Relaxed structures: RuRhAgAl

One point defect at a time was put into RuRhAgAl: Ru vacancy; Al-on-Ru antisite. The perfect cell has 32 atoms. Its lattice was held, and the atoms relaxed.

RuRhAgAl (F-43m), relaxed in r2SCAN (VASP):
{"group": "F-43m", "cell": {"a": 6.137}, "sites": [["Ag", "4d", 0.25, 0.25, 0.75], ["Al", "4c", 0.25, 0.25, 0.25], ["Rh", "4a", 0, 0, 0], ["Ru", "4b", 0, 0, 0.5]]}

A neutral Ru vacancy in RuRhAgAl (F-43m), 32-atom cell, relaxed in r2SCAN (VASP):
{"group": "F-43m", "cell": {"a": 12.275}, "sites": [["Ag", "16e", 0.1237, 0.1237, 0.1237], ["Ag", "16e", 0.1374, 0.1374, 0.6374], ["Al", "16e", 0.1219, 0.1219, 0.3781], ["Al", "16e", 0.1224, 0.1224, 0.8776], ["Rh", "4a", 0, 0, 0], ["Rh", "4b", 0, 0, 0.5], ["Rh", "24g", 0.0083, 0.25, 0.25], ["Ru", "4c", 0.25, 0.25, 0.25], ["Ru", "24f", 0, 0, 0.2545]]}

A neutral Ru vacancy in RuRhAgAl (F-43m), 32-atom cell, relaxed in PBE (Quantum ESPRESSO):
{"group": "F-43m", "cell": {"a": 12.375}, "sites": [["Ag", "16e", 0.1236, 0.1236, 0.1236], ["Ag", "16e", 0.1373, 0.1373, 0.6373], ["Al", "16e", 0.1219, 0.1219, 0.3781], ["Al", "16e", 0.1228, 0.1228, 0.8772], ["Rh", "4a", 0, 0, 0], ["Rh", "4b", 0, 0, 0.5], ["Rh", "24g", 0.0086, 0.25, 0.25], ["Ru", "4c", 0.25, 0.25, 0.25], ["Ru", "24f", 0, 0, 0.2544]]}

A neutral Al-on-Ru antisite in RuRhAgAl (F-43m), 32-atom cell, relaxed in r2SCAN (VASP):
{"group": "F-43m", "cell": {"a": 12.275}, "sites": [["Ag", "16e", 0.1251, 0.1251, 0.1251], ["Ag", "16e", 0.1292, 0.1292, 0.6292], ["Al", "4d", 0.25, 0.25, 0.75], ["Al", "16e", 0.1181, 0.1181, 0.8819], ["Al", "16e", 0.124, 0.124, 0.376], ["Rh", "4a", 0, 0, 0], ["Rh", "4b", 0, 0, 0.5], ["Rh", "24g", 0.0003, 0.25, 0.25], ["Ru", "4c", 0.25, 0.25, 0.25], ["Ru", "24f", 0, 0, 0.2529]]}

A neutral Al-on-Ru antisite in RuRhAgAl (F-43m), 32-atom cell, relaxed in PBE (Quantum ESPRESSO):
{"group": "F-43m", "cell": {"a": 12.375}, "sites": [["Ag", "16e", 0.125, 0.125, 0.125], ["Ag", "16e", 0.1293, 0.1293, 0.6293], ["Al", "4d", 0.25, 0.25, 0.75], ["Al", "16e", 0.1179, 0.1179, 0.8821], ["Al", "16e", 0.124, 0.124, 0.376], ["Rh", "4a", 0, 0, 0], ["Rh", "4b", 0, 0, 0.5], ["Rh", "24g", 0.0007, 0.25, 0.25], ["Ru", "4c", 0.25, 0.25, 0.25], ["Ru", "24f", 0, 0, 0.253]]}
